Cubic LiLuPdSi from first principles

This crystal was derived from LiLuPdGe (F-43m) by replacing Ge by Si.

The geometry is from HSE06 (our DFT code, 420 eV cutoff) under symmetry constraints. Single-point runs followed with TPSS (VASP). Values from r2SCAN (our DFT code) and the machine-learned potential SevenNet-0 follow a separate relaxation.

Computing times, on virtual CPUs of a shared AMD EPYC server
Method | k-points | One run
HSE06 (our DFT code) | 8×8×8 | 68 s on 2 CPUs
HSE06 (VASP) | 4×4×4 | not given
r2SCAN (our DFT code) | 8×8×8 | 21 s on 1 CPU
TPSS (VASP) | 8×8×8 | not given
TASK (VASP) | 8×8×8 | not given
DD-PBE0 (our DFT code) | 4×4×4 | 18 s on 1 CPU
SevenNet-0 | n/a | under 1 s on 1 CPU
PBEsol+DMFT (w2dynamics) | 16×16×16 | not given
One run is the wall time to compute the 4-atom cell from scratch, at fixed geometry with those k-points, plus any analysis of its bands, orbitals and charges, which differs between methods. One run of DD-PBE0 (our DFT code) leaves out the run for its permittivity. Semilocal runs correct the energies, forces and stresses of HSE06 (VASP) for a coarse k-mesh, and a single run's time leaves them out. DMFT's k-points and times are for primitive cells, which can have fewer atoms, and one run covers its bands and all the iterations of its loop.

data_LiLuPdSi
_symmetry_space_group_name_H-M 'F-43m'
_symmetry_Int_Tables_number 216
_cell_length_a 6.346
_cell_length_b 6.346
_cell_length_c 6.346
_cell_angle_alpha 90
_cell_angle_beta 90
_cell_angle_gamma 90
loop_
_atom_site_label
_atom_site_fract_x
_atom_site_fract_y
_atom_site_fract_z
Li1 0 0 0
Si1 0.25 0.25 0.75
Pd1 0 0 0.5
Lu1 0.25 0.25 0.25

Property | HSE06 | r2SCAN | SevenNet-0 | TPSS
Band gap (eV) | 0.68 | 0.59 | n/a | 0.47
Formation energy (eV/atom) | −0.802 | −0.733 | −0.680 | n/a
Volume per atom (Å³) | 15.98 | 15.86 | 16.11 | n/a
Bulk modulus (GPa) | n/a | n/a | 89 | n/a
Harmonic-mean electron mass (m_e) | 0.346 | 0.404 | n/a | 0.388
Harmonic-mean hole mass (m_e) | 0.20 | 0.22 | n/a | 0.22
Shear modulus (GPa) | n/a | n/a | 9 | n/a

In HSE06 the gap is indirect. PBEsol in our DFT code disagrees on the shear modulus, giving 50 GPa. Dynamical mean-field theory (PBEsol+DMFT in w2dynamics; U = 5.1 eV and J = 0.7 eV on Pd d; no 4f states) describes the paramagnet at 600 K. Such results depend on U and J, and a gap is typically 0.6 eV off. The paramagnet is an insulator, whose states are 8% Pd d just below the gap and 16% just above. It has a gap of about 0.4 eV and no large unscreened d moment.

At 0 K, PBEsol in our DFT code finds no imaginary vibration at the zone centre, though SevenNet-0 finds it unstable, with imaginary vibration in a supercell of 32 atoms (down to 34i cm⁻¹).